Relaxed structures: MgCd6ZnS8

Hydrostatic pressure was applied to MgCd6ZnS8. The atoms and the lattice relaxed at each pressure.

MgCd6ZnS8 (P-42m), relaxed in HSE06 (VASP):
{"group": "P-42m", "cell": {"a": 5.798, "c": 11.605}, "sites": [["Cd", "1b", 0.5, 0.5, 0.5], ["Cd", "1d", 0.5, 0.5, 0], ["Cd", "4m", 0, 0.5, 0.2531], ["Mg", "1a", 0, 0, 0], ["S", "4n", 0.237, 0.237, 0.3828], ["S", "4n", 0.2436, 0.2436, 0.8768], ["Zn", "1c", 0, 0, 0.5]]}

MgCd6ZnS8 (P-42m), relaxed in PBEsol (VASP):
{"group": "P-42m", "cell": {"a": 5.745, "c": 11.506}, "sites": [["Cd", "1b", 0.5, 0.5, 0.5], ["Cd", "1d", 0.5, 0.5, 0], ["Cd", "4m", 0, 0.5, 0.254], ["Mg", "1a", 0, 0, 0], ["S", "4n", 0.2362, 0.2362, 0.3836], ["S", "4n", 0.2448, 0.2448, 0.8758], ["Zn", "1c", 0, 0, 0.5]]}

MgCd6ZnS8 (P-42m), at 1 GPa, relaxed in HSE06 (VASP):
{"group": "P-42m", "cell": {"a": 5.767, "c": 11.544}, "sites": [["Cd", "1b", 0.5, 0.5, 0.5], ["Cd", "1d", 0.5, 0.5, 0], ["Cd", "4m", 0, 0.5, 0.2531], ["Mg", "1a", 0, 0, 0], ["S", "4n", 0.2369, 0.2369, 0.3828], ["S", "4n", 0.2434, 0.2434, 0.8769], ["Zn", "1c", 0, 0, 0.5]]}

MgCd6ZnS8 (P-42m), at 1 GPa, relaxed in PBEsol (VASP):
{"group": "P-42m", "cell": {"a": 5.716, "c": 11.448}, "sites": [["Cd", "1b", 0.5, 0.5, 0.5], ["Cd", "1d", 0.5, 0.5, 0], ["Cd", "4m", 0, 0.5, 0.254], ["Mg", "1a", 0, 0, 0], ["S", "4n", 0.2361, 0.2361, 0.3836], ["S", "4n", 0.2446, 0.2446, 0.8759], ["Zn", "1c", 0, 0, 0.5]]}

MgCd6ZnS8 (P-42m), at 1 GPa, relaxed in r2SCAN (VASP):
{"group": "P-42m", "cell": {"a": 5.759, "c": 11.525}, "sites": [["Cd", "1b", 0.5, 0.5, 0.5], ["Cd", "1d", 0.5, 0.5, 0], ["Cd", "4m", 0, 0.5, 0.2536], ["Mg", "1a", 0, 0, 0], ["S", "4n", 0.2358, 0.2358, 0.3836], ["S", "4n", 0.2432, 0.2432, 0.8768], ["Zn", "1c", 0, 0, 0.5]]}

MgCd6ZnS8 (P-42m), at 2 GPa, relaxed in HSE06 (VASP):
{"group": "P-42m", "cell": {"a": 5.739, "c": 11.488}, "sites": [["Cd", "1b", 0.5, 0.5, 0.5], ["Cd", "1d", 0.5, 0.5, 0], ["Cd", "4m", 0, 0.5, 0.2531], ["Mg", "1a", 0, 0, 0], ["S", "4n", 0.2368, 0.2368, 0.3829], ["S", "4n", 0.2433, 0.2433, 0.877], ["Zn", "1c", 0, 0, 0.5]]}

MgCd6ZnS8 (P-42m), at 2 GPa, relaxed in PBEsol (VASP):
{"group": "P-42m", "cell": {"a": 5.689, "c": 11.393}, "sites": [["Cd", "1b", 0.5, 0.5, 0.5], ["Cd", "1d", 0.5, 0.5, 0], ["Cd", "4m", 0, 0.5, 0.254], ["Mg", "1a", 0, 0, 0], ["S", "4n", 0.2361, 0.2361, 0.3836], ["S", "4n", 0.2445, 0.2445, 0.876], ["Zn", "1c", 0, 0, 0.5]]}

MgCd6ZnS8 (P-42m), at 2 GPa, relaxed in r2SCAN (VASP):
{"group": "P-42m", "cell": {"a": 5.731, "c": 11.472}, "sites": [["Cd", "1b", 0.5, 0.5, 0.5], ["Cd", "1d", 0.5, 0.5, 0], ["Cd", "4m", 0, 0.5, 0.2536], ["Mg", "1a", 0, 0, 0], ["S", "4n", 0.2357, 0.2357, 0.3837], ["S", "4n", 0.2431, 0.2431, 0.8769], ["Zn", "1c", 0, 0, 0.5]]}

MgCd6ZnS8 (P-42m), at 4 GPa, relaxed in HSE06 (VASP):
{"group": "P-42m", "cell": {"a": 5.688, "c": 11.386}, "sites": [["Cd", "1b", 0.5, 0.5, 0.5], ["Cd", "1d", 0.5, 0.5, 0], ["Cd", "4m", 0, 0.5, 0.253], ["Mg", "1a", 0, 0, 0], ["S", "4n", 0.2367, 0.2367, 0.3829], ["S", "4n", 0.243, 0.243, 0.8771], ["Zn", "1c", 0, 0, 0.5]]}

MgCd6ZnS8 (P-42m), at 4 GPa, relaxed in PBEsol (VASP):
{"group": "P-42m", "cell": {"a": 5.64, "c": 11.294}, "sites": [["Cd", "1b", 0.5, 0.5, 0.5], ["Cd", "1d", 0.5, 0.5, 0], ["Cd", "4m", 0, 0.5, 0.2539], ["Mg", "1a", 0, 0, 0], ["S", "4n", 0.2359, 0.2359, 0.3837], ["S", "4n", 0.2441, 0.2441, 0.8762], ["Zn", "1c", 0, 0, 0.5]]}

MgCd6ZnS8 (P-42m), at 4 GPa, relaxed in r2SCAN (VASP):
{"group": "P-42m", "cell": {"a": 5.681, "c": 11.374}, "sites": [["Cd", "1b", 0.5, 0.5, 0.5], ["Cd", "1d", 0.5, 0.5, 0], ["Cd", "4m", 0, 0.5, 0.2535], ["Mg", "1a", 0, 0, 0], ["S", "4n", 0.2356, 0.2356, 0.3837], ["S", "4n", 0.2428, 0.2428, 0.877], ["Zn", "1c", 0, 0, 0.5]]}
